Relaxed structures from a DFT study of Gd on W's site in WO3 (P21/c)

They can include metastable forms and reference structures, such as a clean host or a free molecule. Learned potentials proposed many of the starting structures, and made any amorphous part.

A periodic cell (GdO48W15, charge -3), relaxed in HSE06:
64
Lattice="0 -10.3897 0 10.5708 0 0.0118 5.0934 -5.1948 7.7434" pbc="T T T"
O 3.886 -6.835 0.024
O 9.331 -6.845 0.019
O 2.505 -10.852 1.484
O 9.988 -10.265 1.543
O 7.718 -5.312 1.63
O 5.046 -4.944 1.637
W 6.523 -9.228 1.687
Gd 1.224 -9.091 1.657
O 10.292 -4.928 1.73
W 1.268 -4.027 1.685
W 6.528 -3.878 1.728
O 7.586 -10.643 1.828
O 4.99 -10.151 1.762
O 2.409 -5.44 1.756
O 8.065 -8.005 2.144
O 5.565 -7.514 2.1
W 3.817 -11.788 2.212
W 9.298 -11.758 2.23
W 4.023 -6.553 2.247
O 2.839 -2.935 2.244
O 8.081 -2.768 2.19
O 10.813 -2.397 2.154
O 5.47 -2.344 2.15
O 10.682 -7.304 2.347
W 9.104 -6.531 2.251
O 3.018 -7.973 2.382
O 6.485 -9.34 3.844
O 6.501 -4.218 3.792
O 9.321 -11.354 3.94
O 3.746 -11.324 3.908
O 4.031 -6.095 3.941
O 11.766 -4.198 3.863
O 11.766 -9.575 4
O 8.955 -6.134 3.95
O 7.703 -12.791 5.336
O 4.883 -13.134 5.365
O 10.225 -7.975 5.524
O 12.935 -7.647 5.512
W 6.452 -14.088 5.569
O 10.246 -13.191 5.643
O 12.894 -12.841 5.617
W 6.461 -9.027 5.559
W 11.736 -8.991 5.627
O 4.958 -7.994 5.6
O 7.621 -7.658 5.625
W 11.751 -3.843 5.573
O 5.325 -10.576 6.003
O 7.914 -10.271 5.987
O 10.607 -5.389 5.994
O 13.202 -5.074 6.015
W 9.135 -11.629 6.072
W 14.41 -11.621 6.067
O 13.213 -10.266 6.141
W 9.108 -6.406 6.07
W 14.444 -6.418 6.072
O 5.311 -5.357 6.09
O 7.923 -5.063 6.073
O 10.581 -10.563 6.184
O 6.434 -13.708 7.337
O 11.706 -14.096 7.7
O 6.449 -8.864 7.708
O 11.706 -8.706 7.722
O 9.171 -6.876 7.744
O 14.304 -6.889 7.74

A periodic cell (GdO48W15, charge -2, net moment 1 μB), relaxed in HSE06:
64
Lattice="0 -10.3897 0 10.5708 0 0.0118 5.0934 -5.1948 7.7434" pbc="T T T"
O 3.901 -6.841 0.008
O 9.307 -6.81 0.06
O 2.538 -10.825 1.528
O 9.992 -10.291 1.528
O 7.7 -5.298 1.6
O 5.05 -4.935 1.588
W 6.529 -3.869 1.621
W 6.526 -9.234 1.69
Gd 1.204 -9.114 1.738
O 10.29 -4.941 1.75
W 1.264 -4.037 1.682
O 7.594 -10.645 1.83
O 5.003 -10.166 1.789
O 2.416 -5.435 1.753
O 5.564 -7.515 2.093
O 5.485 -2.362 2.139
W 3.833 -11.803 2.235
W 9.287 -11.774 2.22
O 8.049 -7.989 2.161
W 4.033 -6.547 2.236
O 2.839 -2.931 2.232
O 8.06 -2.787 2.171
O 10.803 -2.412 2.151
W 9.09 -6.52 2.272
O 3.01 -7.954 2.356
O 10.646 -7.325 2.415
O 6.47 -4.268 3.759
O 9.307 -11.377 3.932
O 6.495 -9.34 3.851
O 4.059 -6.088 3.933
O 11.784 -4.197 3.869
O 3.794 -11.406 3.951
O 11.756 -9.615 3.991
O 8.891 -6.081 3.967
O 7.726 -12.87 5.322
O 4.964 -13.183 5.525
O 10.215 -7.941 5.483
O 12.937 -7.644 5.461
W 6.498 -3.777 5.452
O 10.281 -13.173 5.641
O 12.936 -12.858 5.635
W 6.469 -9.045 5.565
W 11.719 -8.951 5.591
O 4.959 -8 5.592
O 7.614 -7.65 5.643
W 11.778 -3.855 5.578
O 5.313 -10.578 6.012
O 7.901 -10.305 5.966
O 10.571 -5.372 5.988
O 13.201 -5.098 6.006
W 9.166 -11.634 6.061
W 14.385 -11.594 6.106
O 13.209 -10.25 6.141
W 9.085 -6.395 6.077
W 14.471 -6.43 6.063
O 5.333 -5.351 6.116
O 10.574 -10.535 6.175
O 7.879 -5.019 6.171
O 6.379 -13.531 7.372
O 11.698 -8.659 7.645
O 11.707 -14.113 7.702
O 6.441 -8.877 7.706
O 9.169 -6.871 7.741
O 14.299 -6.904 7.723

A periodic cell (GdO48W15, charge -1), relaxed in DD-RSH-CAM:
64
Lattice="0 -10.3897 0 10.5708 0 0.0118 5.0934 -5.1948 7.7434" pbc="T T T"
O 4.119 -1.614 0.014
O 9.257 -6.636 0.075
Gd 1.204 -9.032 1.514
O 10.066 -10.317 1.58
O 5.094 -4.949 1.601
W 6.541 -3.845 1.567
O 2.609 -10.726 1.678
W 6.545 -9.239 1.709
O 7.725 -5.249 1.677
W 1.268 -4.039 1.695
O 2.453 -5.377 1.796
O 7.653 -10.594 1.879
O 5.06 -10.203 1.887
O 10.325 -4.955 1.851
O 8.021 -7.939 2.113
O 5.54 -7.547 2.076
O 8.043 -2.749 2.095
O 5.486 -2.386 2.08
O 10.79 -2.426 2.128
W 9.303 -11.78 2.212
O 2.966 -7.876 2.197
W 4.062 -6.532 2.214
O 2.824 -2.873 2.159
W 3.86 -11.808 2.26
O 10.593 -7.369 2.347
W 9.075 -6.506 2.294
O 6.458 -4.22 3.789
O 9.296 -11.458 3.929
O 11.754 -9.466 3.868
O 6.529 -9.262 3.881
O 4.064 -6.155 3.918
O 11.829 -4.112 3.905
O 3.894 -11.607 4.016
O 8.892 -6.152 4
O 7.772 -12.948 5.424
W 11.778 -8.977 5.5
O 10.24 -7.952 5.502
O 12.958 -7.66 5.452
W 6.688 -3.943 5.468
W 6.465 -9.029 5.584
O 4.977 -7.992 5.623
W 11.795 -3.837 5.607
O 10.346 -13.14 5.677
O 13.02 -12.894 5.728
O 7.644 -7.679 5.746
O 7.887 -10.338 5.931
O 10.553 -5.359 5.945
O 5.079 -13.247 5.977
W 9.188 -11.593 6.035
O 5.289 -10.566 5.969
O 13.182 -10.225 6.033
W 14.475 -6.42 6.043
O 13.191 -5.132 5.978
W 14.359 -11.543 6.121
O 10.588 -10.5 6.061
W 9.198 -6.514 6.073
O 5.343 -5.361 6.065
O 7.894 -5.087 6.181
O 5.892 -13.451 7.121
O 11.711 -8.709 7.603
O 11.691 -14.187 7.72
O 9.048 -11.946 7.72
O 6.403 -8.951 7.72
O 14.32 -6.845 7.698

A periodic cell (GdO48W15, charge -2, net moment 1 μB), relaxed in DD-RSH-CAM:
64
Lattice="0 -10.3897 0 10.5708 0 0.0118 5.0934 -5.1948 7.7434" pbc="T T T"
O 4.139 -1.607 0.028
O 9.256 -6.64 0.097
Gd 1.202 -9.009 1.513
O 10.064 -10.293 1.591
O 5.085 -4.937 1.615
W 6.538 -3.832 1.582
O 2.593 -10.721 1.659
W 6.544 -9.232 1.71
O 7.714 -5.251 1.677
W 1.266 -4.036 1.698
O 2.445 -5.383 1.791
O 7.647 -10.597 1.859
O 5.052 -10.192 1.881
O 10.314 -4.944 1.858
O 8.027 -7.945 2.113
O 5.55 -7.536 2.085
O 2.824 -2.87 2.135
O 8.051 -2.748 2.085
O 5.485 -2.377 2.107
O 10.793 -2.413 2.125
W 3.852 -11.793 2.249
W 9.304 -11.768 2.2
O 2.98 -7.88 2.176
W 4.065 -6.525 2.205
W 9.069 -6.499 2.295
O 10.594 -7.353 2.363
O 6.478 -4.209 3.786
O 9.272 -11.456 3.912
O 11.776 -9.448 3.851
O 6.529 -9.279 3.866
O 4.048 -6.155 3.905
O 11.835 -4.117 3.883
O 3.862 -11.59 3.995
O 8.866 -6.144 3.993
O 7.807 -12.985 5.47
W 11.757 -9.017 5.501
O 10.321 -7.868 5.49
O 13.011 -7.683 5.494
W 6.654 -3.99 5.483
W 6.466 -9.135 5.581
O 5.063 -7.927 5.637
W 11.767 -3.954 5.599
O 10.417 -13.067 5.674
O 13.043 -12.908 5.741
O 7.7 -7.74 5.76
O 5.232 -10.537 5.933
O 7.868 -10.366 5.93
O 10.53 -5.314 5.911
O 5.134 -13.178 5.99
W 9.186 -11.669 6.029
O 10.536 -10.44 6.021
W 14.46 -6.49 6.037
O 5.332 -5.325 6.023
O 13.207 -5.122 5.974
W 14.286 -11.6 6.134
O 13.154 -10.235 6.065
W 9.129 -6.565 6.079
O 7.888 -5.098 6.201
O 5.918 -13.42 7.141
O 11.694 -8.698 7.624
O 11.684 -14.179 7.728
O 9.075 -11.939 7.732
O 6.394 -8.963 7.725
O 14.338 -6.834 7.714

A periodic cell (GdO48W15, charge -3), relaxed in DD-RSH-CAM:
64
Lattice="0 -10.3897 0 10.5708 0 0.0118 5.0934 -5.1948 7.7434" pbc="T T T"
O 3.882 -6.782 0.013
O 2.548 -10.807 1.513
O 9.997 -10.28 1.583
W 6.523 -9.232 1.697
Gd 1.219 -9.084 1.656
O 7.744 -5.281 1.663
O 5.071 -4.962 1.663
W 1.268 -4.03 1.692
W 6.529 -3.874 1.73
O 5.018 -10.172 1.811
O 2.429 -5.41 1.811
O 10.316 -4.941 1.779
O 7.603 -10.61 1.899
O 8.043 -7.973 2.096
O 5.543 -7.535 2.062
O 8.053 -2.737 2.147
O 5.448 -2.366 2.115
O 10.789 -2.411 2.112
W 3.82 -11.786 2.206
W 9.294 -11.763 2.227
W 4.029 -6.549 2.239
W 9.091 -6.526 2.248
O 2.814 -2.898 2.2
O 3.003 -7.936 2.326
O 10.646 -7.319 2.316
O 6.499 -4.179 3.791
O 3.735 -11.375 3.9
O 9.333 -11.414 3.934
O 6.479 -9.273 3.858
O 4.048 -6.156 3.934
O 8.941 -6.194 3.947
O 11.76 -4.13 3.875
O 11.75 -9.527 4.005
O 4.931 -13.093 5.387
O 7.749 -12.842 5.355
O 12.976 -7.701 5.542
W 6.461 -14.091 5.566
W 6.465 -9.03 5.568
W 11.738 -8.994 5.632
O 10.273 -7.935 5.556
W 11.754 -3.846 5.583
O 10.295 -13.151 5.697
O 12.942 -12.897 5.672
O 5.005 -7.957 5.653
O 7.665 -7.712 5.679
O 7.869 -10.323 5.942
O 10.557 -5.349 5.95
O 5.278 -10.537 5.964
O 7.878 -5.112 6.032
O 13.155 -5.132 5.962
W 9.132 -11.632 6.068
W 14.407 -11.621 6.064
O 10.532 -10.524 6.146
O 13.17 -10.317 6.102
W 9.1 -6.405 6.064
W 14.443 -6.419 6.067
O 5.259 -5.314 6.062
O 6.458 -13.754 7.329
O 11.707 -14.171 7.713
O 6.446 -8.927 7.722
O 11.704 -8.755 7.729
O 9.18 -6.818 7.734
O 14.3 -6.833 7.731
O 14.441 -11.989 7.752

A periodic cell (GdO48W15, charge -2, net moment 1 μB), relaxed in DD-RSH-CAM:
64
Lattice="0 -10.3897 0 10.5708 0 0.0118 5.0934 -5.1948 7.7434" pbc="T T T"
O 9.341 -6.772 0.041
O 2.575 -10.788 1.532
O 9.991 -10.308 1.547
O 7.719 -5.273 1.627
O 5.079 -4.951 1.618
W 6.529 -3.864 1.631
W 6.527 -9.24 1.693
W 1.263 -4.042 1.685
O 5.027 -10.181 1.826
Gd 1.194 -9.122 1.785
O 2.435 -5.405 1.811
O 10.31 -4.952 1.791
O 7.603 -10.621 1.895
O 5.544 -7.533 2.049
O 8.036 -7.965 2.101
O 8.039 -2.763 2.137
O 5.462 -2.383 2.102
O 10.778 -2.421 2.101
W 3.831 -11.798 2.223
W 9.285 -11.78 2.22
W 4.041 -6.547 2.231
O 2.814 -2.893 2.178
O 3.001 -7.924 2.309
W 9.076 -6.519 2.266
O 10.615 -7.331 2.387
O 6.471 -4.225 3.769
O 3.771 -11.441 3.93
O 9.319 -11.429 3.925
O 6.485 -9.269 3.856
O 4.08 -6.14 3.925
O 11.774 -4.122 3.875
O 11.741 -9.599 4.025
O 8.867 -6.139 3.955
O 7.769 -12.925 5.357
O 5.009 -13.136 5.533
O 10.275 -7.896 5.517
O 12.988 -7.707 5.488
W 6.494 -3.776 5.455
W 6.475 -9.049 5.566
W 11.731 -8.958 5.619
O 5.016 -7.946 5.644
W 11.778 -3.853 5.582
O 10.331 -13.123 5.691
O 12.982 -12.914 5.682
O 7.668 -7.712 5.688
O 7.849 -10.359 5.915
O 10.509 -5.319 5.934
O 13.143 -5.16 5.947
O 5.263 -10.532 5.957
W 9.158 -11.633 6.063
W 14.387 -11.603 6.096
O 13.164 -10.31 6.124
W 9.082 -6.398 6.066
W 14.465 -6.426 6.059
O 5.267 -5.285 6.109
O 7.822 -5.08 6.124
O 10.511 -10.49 6.162
O 6.476 -13.571 7.414
O 11.711 -14.186 7.709
O 8.982 -11.984 7.745
O 6.441 -8.945 7.716
O 11.706 -8.702 7.657
O 14.282 -6.855 7.71
O 9.186 -6.815 7.725
